Relaxed structures: Mg2CdZnS2O2

In Mg2CdZnS2O2, a fraction x of the S atoms was replaced by Te. Every composition used one cell of 8 atoms with 2 of these sites, and the atoms and the lattice relaxed.

Mg2CdZnS2O2 (Pm), relaxed in revTPSS (VASP):
{"group": "Pm", "cell": {"a": 5.921, "b": 3.733, "c": 6.223, "beta": 92.21}, "sites": [["Cd", "1a", 0.4591, 0, 0.1776], ["Mg", "1b", 0.049, 0.5, 0.3999], ["Mg", "1b", 0.5487, 0.5, 0.6209], ["O", "1b", 0.3735, 0.5, 0.3498], ["O", "1b", 0.8772, 0.5, 0.6703], ["S", "1a", 0.3574, 0, 0.7838], ["S", "1a", 0.8931, 0, 0.182], ["Zn", "1a", 0.9634, 0, 0.8157]]}

Mg2CdZnTeSO2 (Pm), unstable to distortion according to a learned potential, relaxed in PBEsol (VASP):
{"group": "Pm", "cell": {"a": 6.156, "b": 3.846, "c": 6.259, "beta": 90.61}, "sites": [["Cd", "1a", 0.4697, 0, 0.1886], ["Mg", "1b", 0.064, 0.5, 0.4124], ["Mg", "1b", 0.579, 0.5, 0.5747], ["O", "1b", 0.3738, 0.5, 0.336], ["O", "1b", 0.8769, 0.5, 0.6772], ["S", "1a", 0.8872, 0, 0.2061], ["Te", "1a", 0.3475, 0, 0.7762], ["Zn", "1a", 0.9231, 0, 0.8287]]}

Mg2CdZnTeSO2 (Pm), unstable to distortion according to a learned potential, relaxed in revTPSS (VASP) (doubtful: this method may have relaxed the cell to another structure than the given one):
{"group": "Pm", "cell": {"a": 6.13, "b": 3.84, "c": 6.167, "beta": 92.09}, "sites": [["Cd", "1a", 0.4472, 0, 0.847], ["Mg", "1b", 0.0901, 0.5, 0.5408], ["Mg", "1b", 0.6152, 0.5, 0.4806], ["O", "1b", 0.3787, 0.5, 0.69], ["O", "1b", 0.8663, 0.5, 0.2881], ["S", "1a", 0.8725, 0, 0.7463], ["Te", "1a", 0.3439, 0, 0.2625], ["Zn", "1a", 0.9072, 0, 0.1445]]}

Mg2CdZnTe2O2 (Pm), relaxed in PBEsol (VASP):
{"group": "Pm", "cell": {"a": 6.221, "b": 3.926, "c": 6.436, "beta": 90.46}, "sites": [["Cd", "1a", 0.3986, 0, 0.8324], ["Mg", "1b", 0.1116, 0.5, 0.5094], ["Mg", "1b", 0.6176, 0.5, 0.4823], ["O", "1b", 0.3754, 0.5, 0.6769], ["O", "1b", 0.8726, 0.5, 0.3008], ["Te", "1a", 0.3598, 0, 0.2527], ["Te", "1a", 0.8742, 0, 0.7667], ["Zn", "1a", 0.9114, 0, 0.1788]]}
